Tetragonal Cs2PbSnCl6 from first principles

This crystal was built from Cs2PbSnI6 (P4/m; itself made from CsSnI3 by substitution) by replacing I by Cl.

GPAW relaxed the cell in PBEsol, with GPAW's PBE PAW data sets, plane waves to 550 eV, Gaussian smearing of 0.02 eV. That geometry also served for the hybrid PBE0@PBE (GPAW). A copy was also relaxed with the machine-learned potential PET-OMat-S+D3(BJ).

Computing times, on virtual CPUs of a shared server
Method | k-points | One run
PBEsol (GPAW) | 3×3×4 | 2 min on 2 CPUs
PBE0@PBE (GPAW) | 2×2×2 | 1.7 min on 2 CPUs
PET-OMat-S+D3(BJ) | n/a | under 1 s on 1 CPU
One run is the wall time to compute the 10-atom cell from scratch, at fixed geometry with those k-points, plus any analysis of its bands, orbitals and charges, which differs between methods.

Spin-orbit coupling is left out of the properties listed below, though the crystal holds Pb.

The crystal is tetragonal (P4/m). Its primitive cell in POSCAR format:
Cs2PbSnCl6
1.0
-7.7247 0 0
0 -7.7247 0
0 0 5.64
Sn Cl Cs Pb
1 6 2 1
Direct
0 0 0.5
0.8095 0.6963 0.5
0.6963 0.1905 0.5
0.5 0.5 0
0 0 0
0.1905 0.3037 0.5
0.3037 0.8095 0.5
0 0.5 0
0.5 0 0
0.5 0.5 0.5

Property | Method and value
Band gap (eV) | PBEsol gives 1.28, PBE0@PBE gives 2.77
Formation energy (eV/atom) | PBEsol gives −1.535, PET-OMat-S+D3(BJ) gives −1.766
Volume per atom (Å³) | PBEsol gives 33.66, PET-OMat-S+D3(BJ) gives 34.64
Bulk modulus (GPa) | PET-OMat-S+D3(BJ) gives 23
Harmonic-mean electron mass (m_e) | PBEsol gives 0.231
Harmonic-mean hole mass (m_e) | PBEsol gives 0.17

In PBEsol the gap is direct; the valence edge is mainly Cl p and Sn s; the conduction edge is mainly Sn p and Pb p. Local-orbital RPBE in the program SIESTA disagrees on the volume per atom, giving 37.17 Å³.

At 0 K, PET-OMat-S+D3(BJ) finds it unstable, with imaginary vibration at the zone centre (down to 68i cm⁻¹).